Relaxed structures: In3AlP3Sb

In In3AlP3Sb, every Sb atom was replaced by As or Bi. Each began in the structure of In3AlP3Sb, and the atoms and the lattice relaxed within its symmetry.

In3AlP3As (Amm2), unstable to distortion according to a learned potential, relaxed in PBE (VASP):
{"group": "Amm2", "cell": {"a": 3.853, "b": 10.981, "c": 7.816}, "sites": [["Al", "2b", 0.5, 0, 0.5178], ["As", "2a", 0, 0, 0.2715], ["In", "2b", 0.5, 0, 0.9982], ["In", "4d", 0, 0.2462, 0.7445], ["P", "2a", 0, 0, 0.7349], ["P", "4e", 0.5, 0.233, 0.4944]]}

In3AlP3As (Amm2), held on the lattice of In3AlP3Sb, relaxed in PBE (VASP):
{"group": "Amm2", "cell": {"a": 3.892, "b": 11.119, "c": 8.152}, "sites": [["Al", "2b", 0.5, 0, 0.5253], ["As", "2a", 0, 0, 0.2679], ["In", "2b", 0.5, 0, 0.9998], ["In", "4d", 0, 0.2465, 0.7436], ["P", "2a", 0, 0, 0.7347], ["P", "4e", 0.5, 0.2278, 0.4926]]}
